Relaxed structures: LiTiO2

In LiTiO2, one Li atom in 7 was replaced by Al or Zn. All runs used one cell of 28 atoms, in which the atoms and the lattice relaxed.

Al substituting for Li in LiTiO2 (R-3m), 1 in 7, relaxed in PBEsol (VASP):
{"group": "R3", "cell": {"a": 7.563, "c": 14.801}, "sites": [["Al", "3a", 0, 0, 0.0735], ["Li", "9b", 0.0414, 0.8132, 0.7367], ["Li", "9b", 0.1462, 0.4388, 0.0701], ["O", "3a", 0, 0, 0.312], ["O", "3a", 0, 0, 0.8242], ["O", "9b", 0.0394, 0.8204, 0.9945], ["O", "9b", 0.05, 0.812, 0.4869], ["O", "9b", 0.1446, 0.4259, 0.3165], ["O", "9b", 0.1507, 0.4473, 0.8184], ["Ti", "3a", 0, 0, 0.5687], ["Ti", "9b", 0.0333, 0.7867, 0.239], ["Ti", "9b", 0.1389, 0.4266, 0.5694]]}

Zn substituting for Li in LiTiO2 (R-3m), 1 in 7, relaxed in PBEsol (VASP):
{"group": "R-3", "cell": {"a": 7.628, "c": 14.945}, "sites": [["Li", "18f", 0.044, 0.8148, 0.1681], ["O", "6c", 0, 0, 0.2593], ["O", "18f", 0.0469, 0.8076, 0.9165], ["O", "18f", 0.0484, 0.8139, 0.4124], ["Ti", "3a", 0, 0, 0], ["Ti", "18f", 0.055, 0.8023, 0.6681], ["Zn", "3b", 0, 0, 0.5]]}
